Relaxed structures: Ta2Pd

Superlattices of Ta2Pd and Nb2Pd were built with (001) interfaces. Each has n planes of Ta and then n of Nb, and n was varied. Each stands free: its atoms and lattice relaxed, so the two kinds of layer share one in-plane lattice. The two pure crystals are given unstrained, in the same structure.

Ta2Pd (I4/mcm), relaxed in LDA (Quantum ESPRESSO):
{"group": "I4/mcm", "cell": {"a": 6.305, "c": 5.023}, "sites": [["Pd", "4a", 0, 0, 0.25], ["Ta", "8h", 0.153, 0.347, 0.5]]}

Ta2Pd (I4/mcm), relaxed in SCAN (VASP):
{"group": "I4/mcm", "cell": {"a": 6.34, "c": 5.062}, "sites": [["Pd", "4a", 0, 0, 0.25], ["Ta", "8h", 0.1535, 0.3465, 0.5]]}

TaNbPd (P4/mbm), 1 + 1 superlattice, relaxed in PBEsol (VASP):
{"group": "P4/mbm", "cell": {"a": 6.342, "c": 5.07}, "sites": [["Nb", "4g", 0.1489, 0.6489, 0], ["Pd", "4e", 0, 0, 0.2498], ["Ta", "4h", 0.1554, 0.3446, 0.5]]}

TaNbPd (P4/mbm), 1 + 1 superlattice, relaxed in LDA (Quantum ESPRESSO):
{"group": "P4/mbm", "cell": {"a": 6.295, "c": 5.05}, "sites": [["Nb", "4g", 0.1483, 0.6483, 0], ["Pd", "4e", 0, 0, 0.2499], ["Ta", "4h", 0.155, 0.345, 0.5]]}

TaNbPd (P4/mbm), 1 + 1 superlattice, relaxed in SCAN (VASP):
{"group": "P4/mbm", "cell": {"a": 6.358, "c": 5.102}, "sites": [["Nb", "4g", 0.15, 0.65, 0], ["Pd", "4e", 0, 0, 0.2511], ["Ta", "4h", 0.1549, 0.3451, 0.5]]}

TaNbPd (P4/nbm), 2 + 2 superlattice, relaxed in PBEsol (VASP):
{"group": "P4/nbm", "origin": 2, "cell": {"a": 6.342, "c": 10.143}, "sites": [["Nb", "8m", 0.1001, 0.6001, 0.3728], ["Pd", "2a", 0.25, 0.25, 0], ["Pd", "2b", 0.25, 0.25, 0.5], ["Pd", "4g", 0.25, 0.25, 0.2497], ["Ta", "8m", 0.0958, 0.5958, 0.8766]]}

Nb2Pd (I4/mcm), relaxed in r2SCAN (VASP):
{"group": "I4/mcm", "cell": {"a": 6.373, "c": 5.151}, "sites": [["Nb", "8h", 0.1503, 0.3497, 0.5], ["Pd", "4a", 0, 0, 0.25]]}

Nb2Pd (I4/mcm), relaxed in PBEsol (VASP):
{"group": "I4/mcm", "cell": {"a": 6.325, "c": 5.101}, "sites": [["Nb", "8h", 0.1504, 0.3496, 0.5], ["Pd", "4a", 0, 0, 0.25]]}

Nb2Pd (I4/mcm), relaxed in LDA (Quantum ESPRESSO):
{"group": "I4/mcm", "cell": {"a": 6.28, "c": 5.083}, "sites": [["Nb", "8h", 0.1499, 0.3501, 0.5], ["Pd", "4a", 0, 0, 0.25]]}
